Relaxed structures: TiMo

The outermost plane of Ti on both faces of a (001) film of TiMo was replaced by Al, Nb or Hf. The film has 8 atoms in its cell. They relaxed, at the in-plane lattice that an earlier step gave it.

A (001) film of TiMo, about 10 Å thick ({211} on the underlying cubic axes), relaxed in PBE (VASP):
8
Lattice="2.8004 0 0 0 4.5301 0 0 0 21.8425" pbc="T T F"
Ti 1.799 1.133 6.662
Mo 0.136 3.398 7.789
Mo 0.985 1.133 8.987
Ti 1.944 3.398 10.313
Ti 0.263 1.133 11.53
Mo 1.223 3.398 12.855
Mo 2.071 1.133 14.054
Ti 0.408 3.398 15.18

A (001) film of TiMo, about 10 Å thick ({211} on the underlying cubic axes), with Al for the outermost Ti, relaxed in PBE (VASP):
8
Lattice="2.8004 0 0 0 4.5301 0 0 0 21.516" pbc="T T F"
Al 2.002 1.133 6.41
Mo 0.411 3.398 7.538
Mo 1.099 1.133 8.858
Ti 1.95 3.398 10.094
Ti 0.257 1.133 11.422
Mo 1.108 3.398 12.658
Mo 1.796 1.133 13.978
Al 0.205 3.398 15.106

A (001) film of TiMo, about 10 Å thick ({211} on the underlying cubic axes), with Nb for the outermost Ti, relaxed in PBE (VASP):
8
Lattice="2.8004 0 0 0 4.5301 0 0 0 21.516" pbc="T T F"
Nb 1.884 1.133 6.422
Mo 0.113 3.398 7.581
Mo 1.034 1.133 8.814
Ti 1.937 3.398 10.153
Ti 0.27 1.133 11.363
Mo 1.173 3.398 12.702
Mo 2.094 1.133 13.935
Nb 0.323 3.398 15.094

A (001) film of TiMo, about 10 Å thick ({211} on the underlying cubic axes), with Hf for the outermost Ti, relaxed in PBE (VASP):
8
Lattice="2.8004 0 0 0 4.5301 0 0 0 21.516" pbc="T T F"
Hf 1.826 1.133 6.281
Mo 0.228 3.398 7.613
Mo 1.024 1.133 8.827
Ti 1.954 3.398 10.15
Ti 0.253 1.133 11.366
Mo 1.183 3.398 12.689
Mo 1.979 1.133 13.903
Hf 0.381 3.398 15.235
